Relaxed structures: FeGa2S4

Sheets with different numbers of (0001) layers were taken from layered FeGa2S4, stacked as in the bulk. Each sheet stands free in vacuum, and its atoms and in-plane lattice relaxed.

FeGa2S4 (P-3m1), spin-polarized, relaxed in rev-vdW-DF2 (VASP):
{"group": "P-3m1", "cell": {"a": 3.624, "c": 12.223}, "sites": [["Fe", "1b", 0, 0, 0.5], ["Ga", "2d", "1/3", "2/3", 0.7862], ["S", "2d", "1/3", "2/3", 0.1278], ["S", "2d", "1/3", "2/3", 0.6046]]}

A sheet of FeGa2S4 (P-3m1), 1 layer, spin-polarized, relaxed in rev-vdW-DF2 (VASP):
7
Lattice="3.6197 0 0 -1.8098 3.1347 0 0 0 22.0983" pbc="T T F"
S 0 2.09 6.494
Ga 1.81 1.045 7.548
S 1.81 1.045 9.767
Fe 0 0 11.049
S 0 2.09 12.331
Ga 0 2.09 14.551
S 1.81 1.045 15.605

A sheet of FeGa2S4 (P-3m1), 2 layers, spin-polarized, relaxed in rev-vdW-DF2 (VASP):
14
Lattice="3.6215 0 0 -1.8107 3.1363 0 0 0 34.3208" pbc="T T F"
S 0 2.091 6.483
Ga 1.811 1.045 7.537
S 1.811 1.045 9.756
Fe 0 0 11.037
S 0 2.091 12.317
Ga 0 2.091 14.537
S 1.811 1.045 15.59
S 0 2.091 18.73
Ga 1.811 1.045 19.783
S 1.811 1.045 22.003
Fe 0 0 23.284
S 0 2.091 24.565
Ga 0 2.091 26.784
S 1.811 1.045 27.837
